Relaxed structures from a DFT study of C on B's site in BN (F-43m)

They can include metastable forms, forms that only their symmetry keeps from distorting, and reference structures, such as a clean host or a free molecule. Many lattices were held, and may come from another functional.

A supercell with the defect (31 B, 1 C and 32 N atoms, charge +1), relaxed in r2SCAN:
64
Lattice="0 7.2267 0 -7.2267 0 0 0 0 7.2267" pbc="T T T"
B -1.811 1.813 0.019
B -5.414 5.416 0.019
N -6.356 0.871 0.873
N -2.712 0.904 0.905
N -4.525 2.702 0.903
N -0.905 2.71 0.905
N -6.323 4.515 0.905
N -2.704 4.523 0.903
N -4.517 6.321 0.905
N -0.873 6.354 0.873
B -1.811 0.021 1.811
B -3.616 1.81 1.808
B -0.019 1.813 1.811
B -5.417 3.611 1.808
B -1.808 3.617 1.808
B -7.205 5.416 1.811
B -3.609 5.419 1.808
B -5.414 7.207 1.811
N -4.525 0.901 2.704
N -0.905 0.904 2.712
N -6.325 2.702 2.704
N -2.711 2.71 2.711
N -4.517 4.515 2.711
N -0.903 4.523 2.704
N -6.323 6.321 2.712
N -2.704 6.323 2.704
B -7.226 0.001 3.612
B -3.612 0.001 3.612
B -5.417 1.81 3.609
B -1.808 1.81 3.616
B -7.226 3.614 3.612
B -3.612 3.614 3.612
B -5.417 5.419 3.616
B -1.808 5.419 3.609
N -6.323 0.904 4.517
N -2.704 0.901 4.525
N -4.517 2.71 4.517
N -0.903 2.702 4.525
N -6.325 4.523 4.525
N -2.711 4.515 4.517
N -4.525 6.323 4.525
N -0.905 6.321 4.517
B -5.414 0.021 5.414
B -7.205 1.813 5.414
B -3.609 1.81 5.417
B -5.417 3.617 5.417
B -1.808 3.611 5.417
B -3.616 5.419 5.417
B -0.019 5.416 5.414
B -1.811 7.207 5.414
N -4.517 0.904 6.323
N -6.323 2.71 6.323
N -2.704 2.702 6.325
N -4.525 4.523 6.325
N -0.905 4.515 6.323
N -2.712 6.321 6.323
N -0.872 0.871 6.356
N -6.356 6.354 6.356
C -7.226 0.001 7.226
B -3.612 0.001 7.226
B -5.414 1.813 7.205
B -7.226 3.614 7.226
B -3.612 3.614 7.226
B -1.811 5.416 7.205

A supercell with the defect (107 B, 1 C and 108 N atoms, charge +1), relaxed in r2SCAN:
216
Lattice="0 10.84 0 -10.84 0 0 0 0 10.84" pbc="T T T"
B -7.221 0 0
B -3.619 0 0
C 0 0 0
B -5.42 1.808 0
B -1.813 1.813 0.022
B -3.613 3.613 0.003
B 0 3.619 0
B -9.032 5.42 0
B -5.42 5.42 0
B -1.807 5.42 0
B -7.227 7.227 0.003
B 0 7.221 0
B -9.027 9.027 0.022
B -5.42 9.033 0
N -9.969 0.871 0.871
N -6.324 0.902 0.902
N -2.71 0.905 0.905
N -8.14 2.7 0.9
N -4.517 2.709 0.904
N -0.905 2.71 0.905
N -9.938 4.516 0.902
N -6.326 4.514 0.903
N -2.71 4.517 0.904
N -8.131 6.323 0.904
N -4.515 6.325 0.903
N -0.902 6.324 0.902
N -9.935 8.13 0.905
N -6.323 8.13 0.904
N -2.7 8.14 0.9
N -8.13 9.935 0.905
N -4.516 9.938 0.902
N -0.871 9.969 0.871
B -5.42 0 1.807
B -1.813 0.022 1.813
B -7.228 1.804 1.804
B -3.619 1.812 1.812
B -0.022 1.813 1.813
B -9.036 3.612 1.804
B -5.422 3.614 1.807
B -1.812 3.62 1.812
B -7.226 5.418 1.807
B -3.614 5.422 1.807
B 0 5.42 1.807
B -9.028 7.221 1.812
B -5.418 7.226 1.807
B -1.804 7.228 1.804
B -10.818 9.027 1.813
B -7.22 9.028 1.812
B -3.612 9.036 1.804
B -9.027 10.818 1.813
N -8.14 0.9 2.7
N -4.517 0.904 2.71
N -0.905 0.905 2.71
N -9.94 2.7 2.7
N -6.327 2.708 2.708
N -2.712 2.711 2.712
N -8.132 4.513 2.708
N -4.517 4.517 2.71
N -0.904 4.517 2.71
N -9.936 6.323 2.71
N -6.323 6.323 2.71
N -2.708 6.326 2.708
N -8.129 8.128 2.712
N -4.514 8.132 2.708
N -0.9 8.14 2.7
N -9.935 9.935 2.71
N -6.323 9.936 2.71
N -2.7 9.94 2.7
B -3.613 0.003 3.613
B 0 0 3.619
B -9.036 1.804 3.612
B -5.422 1.807 3.614
B -1.812 1.812 3.619
B -7.227 3.613 3.612
B -3.616 3.616 3.616
B -0.003 3.613 3.613
B -9.033 5.418 3.614
B -5.42 5.42 3.614
B -1.807 5.422 3.614
B -10.837 7.227 3.613
B -7.224 7.224 3.616
B -3.613 7.227 3.613
B -9.028 9.028 3.619
B -5.418 9.033 3.614
B -1.804 9.036 3.612
B -7.227 10.837 3.613
N -9.938 0.902 4.516
N -6.326 0.903 4.515
N -2.71 0.904 4.517
N -8.132 2.708 4.514
N -4.517 2.709 4.517
N -0.904 2.709 4.517
N -9.937 4.514 4.515
N -6.324 4.516 4.516
N -2.71 4.517 4.517
N -8.131 6.323 4.517
N -4.516 6.324 4.516
N -0.903 6.325 4.515
N -9.936 8.13 4.517
N -6.323 8.13 4.517
N -2.708 8.132 4.514
N -8.131 9.936 4.517
N -4.515 9.937 4.515
N -0.902 9.938 4.516
B -9.032 0 5.42
B -5.42 0 5.42
B -1.807 0 5.42
B -7.226 1.807 5.418
B -3.614 1.807 5.422
B 0 1.808 5.42
B -9.033 3.614 5.418
B -5.42 3.614 5.42
B -1.807 3.614 5.422
B -7.226 5.42 5.42
B -3.614 5.42 5.42
B 0 5.42 5.42
B -9.033 7.226 5.422
B -5.42 7.226 5.42
B -1.807 7.226 5.418
B -7.226 9.033 5.422
B -3.614 9.033 5.418
B 0 9.033 5.42
N -8.131 0.904 6.323
N -4.515 0.903 6.326
N -0.902 0.902 6.324
N -9.936 2.709 6.323
N -6.323 2.71 6.323
N -2.708 2.708 6.327
N -8.131 4.517 6.323
N -4.516 4.516 6.324
N -0.903 4.514 6.326
N -9.937 6.325 6.326
N -6.324 6.324 6.324
N -2.71 6.323 6.323
N -8.132 8.132 6.327
N -4.517 8.13 6.323
N -0.904 8.13 6.323
N -9.938 9.938 6.324
N -6.326 9.937 6.326
N -2.71 9.936 6.323
B -7.227 0.003 7.227
B 0 0 7.221
B -9.028 1.812 7.22
B -5.418 1.807 7.226
B -1.804 1.804 7.228
B -10.837 3.613 7.227
B -7.224 3.616 7.224
B -3.612 3.613 7.227
B -9.033 5.422 7.226
B -5.42 5.42 7.226
B -1.807 5.418 7.226
B -7.227 7.228 7.227
B -3.616 7.224 7.224
B -0.003 7.227 7.227
B -9.036 9.036 7.228
B -5.422 9.033 7.226
B -1.812 9.028 7.22
B -3.613 10.837 7.227
N -9.935 0.905 8.13
N -6.323 0.904 8.131
N -2.7 0.9 8.14
N -8.129 2.711 8.129
N -4.514 2.708 8.132
N -0.9 2.7 8.14
N -9.936 4.517 8.131
N -6.323 4.517 8.131
N -2.708 4.513 8.132
N -8.132 6.327 8.132
N -4.517 6.323 8.131
N -0.904 6.323 8.131
N -9.94 8.14 8.14
N -6.327 8.132 8.132
N -2.712 8.128 8.129
N -8.14 9.94 8.14
N -4.517 9.936 8.131
N -0.905 9.935 8.13
B -9.027 0.022 9.027
B -5.42 0 9.032
B -10.818 1.813 9.027
B -7.22 1.812 9.028
B -3.612 1.804 9.036
B -9.028 3.62 9.028
B -5.418 3.614 9.033
B -1.804 3.612 9.036
B -7.226 5.422 9.033
B -3.614 5.418 9.033
B 0 5.42 9.032
B -9.036 7.228 9.036
B -5.422 7.226 9.033
B -1.812 7.221 9.028
B -7.228 9.036 9.036
B -3.619 9.028 9.028
B -0.022 9.027 9.027
B -1.813 10.818 9.027
N -8.13 0.905 9.935
N -4.516 0.902 9.938
N -9.935 2.71 9.935
N -6.323 2.709 9.936
N -2.7 2.7 9.94
N -8.131 4.517 9.936
N -4.515 4.514 9.937
N -0.902 4.516 9.938
N -9.938 6.324 9.938
N -6.326 6.325 9.937
N -2.71 6.323 9.936
N -8.14 8.14 9.94
N -4.517 8.13 9.936
N -0.905 8.13 9.935
N -6.324 9.938 9.938
N -2.71 9.935 9.935
N -0.871 0.871 9.969
N -9.969 9.969 9.969
B -9.027 1.813 10.818
B -7.227 3.613 10.837
B -3.613 7.227 10.837
B -1.813 9.027 10.818

A supercell with the defect (31 B, 1 C and 32 N atoms, charge +1), relaxed in HSE06 with r2SCAN's correction to the forces for the k-mesh:
64
Lattice="0 7.1949 0 -7.1949 0 0 0 0 7.1949" pbc="T T T"
B -1.802 1.804 0.018
B -5.391 5.393 0.018
N -6.33 0.865 0.867
N -2.7 0.899 0.901
N -4.505 2.69 0.899
N -0.901 2.698 0.901
N -6.295 4.495 0.901
N -2.692 4.503 0.899
N -4.497 6.294 0.901
N -0.866 6.328 0.866
B -1.802 0.02 1.802
B -3.599 1.801 1.8
B -0.018 1.804 1.802
B -5.393 3.595 1.8
B -1.8 3.601 1.8
B -7.175 5.393 1.802
B -3.594 5.395 1.8
B -5.391 7.177 1.802
N -4.505 0.897 2.692
N -0.901 0.899 2.7
N -6.297 2.69 2.692
N -2.699 2.698 2.699
N -4.497 4.495 2.699
N -0.899 4.503 2.692
N -6.295 6.294 2.7
N -2.692 6.296 2.692
B -7.194 0.001 3.596
B -3.596 0.001 3.596
B -5.393 1.801 3.594
B -1.8 1.801 3.599
B -7.194 3.598 3.596
B -3.596 3.598 3.596
B -5.393 5.395 3.599
B -1.8 5.395 3.594
N -6.295 0.899 4.497
N -2.692 0.897 4.505
N -4.497 2.698 4.497
N -0.899 2.69 4.505
N -6.297 4.503 4.505
N -2.699 4.495 4.497
N -4.505 6.296 4.505
N -0.901 6.294 4.497
B -5.391 0.02 5.391
B -7.175 1.804 5.391
B -3.594 1.801 5.393
B -5.393 3.601 5.393
B -1.8 3.595 5.393
B -3.599 5.395 5.393
B -0.018 5.393 5.391
B -1.802 7.177 5.391
N -4.497 0.899 6.295
N -0.867 0.865 6.33
N -6.295 2.698 6.295
N -2.692 2.69 6.297
N -4.505 4.503 6.297
N -0.901 4.495 6.295
N -6.33 6.328 6.33
N -2.7 6.294 6.295
C -7.194 0.001 7.194
B -3.596 0.001 7.194
B -5.391 1.804 7.175
B -7.194 3.598 7.194
B -3.596 3.598 7.194
B -1.802 5.393 7.175

A supercell with the defect (31 B, 1 C and 32 N atoms, charge +1), relaxed in PBEsol with r2SCAN's correction to the forces for the k-mesh:
64
Lattice="0 7.2134 0 -7.2134 0 0 0 0 7.2134" pbc="T T T"
B -1.807 1.809 0.018
B -5.405 5.407 0.018
N -6.346 0.868 0.87
N -2.707 0.902 0.904
N -4.516 2.697 0.902
N -0.904 2.705 0.904
N -6.312 4.507 0.904
N -2.699 4.514 0.902
N -4.509 6.31 0.904
N -0.87 6.344 0.87
B -1.807 0.02 1.807
B -3.608 1.806 1.804
B -0.018 1.809 1.807
B -5.407 3.605 1.804
B -1.804 3.611 1.804
B -7.193 5.407 1.807
B -3.603 5.409 1.804
B -5.405 7.195 1.807
N -4.516 0.9 2.699
N -0.904 0.902 2.707
N -6.314 2.697 2.699
N -2.706 2.704 2.706
N -4.509 4.507 2.706
N -0.902 4.514 2.699
N -6.312 6.31 2.707
N -2.699 6.311 2.699
B -7.212 0.001 3.606
B -3.606 0.001 3.606
B -5.407 1.806 3.603
B -1.804 1.806 3.608
B -7.212 3.608 3.606
B -3.606 3.608 3.606
B -5.407 5.409 3.608
B -1.804 5.409 3.603
N -6.312 0.902 4.509
N -2.699 0.9 4.516
N -4.509 2.704 4.509
N -0.902 2.697 4.516
N -6.314 4.514 4.516
N -2.706 4.507 4.509
N -4.516 6.311 4.516
N -0.904 6.31 4.509
B -5.405 0.02 5.404
B -7.193 1.809 5.405
B -3.603 1.806 5.407
B -5.407 3.611 5.407
B -1.804 3.605 5.407
B -3.608 5.409 5.407
B -0.018 5.407 5.405
B -1.807 7.195 5.405
N -4.509 0.902 6.312
N -0.87 0.868 6.346
N -6.312 2.705 6.312
N -2.699 2.697 6.314
N -4.516 4.514 6.314
N -0.904 4.507 6.312
N -6.346 6.344 6.346
N -2.707 6.31 6.312
C -7.212 0.001 7.212
B -3.606 0.001 7.212
B -5.405 1.809 7.193
B -7.212 3.608 7.212
B -3.606 3.608 7.212
B -1.807 5.407 7.193
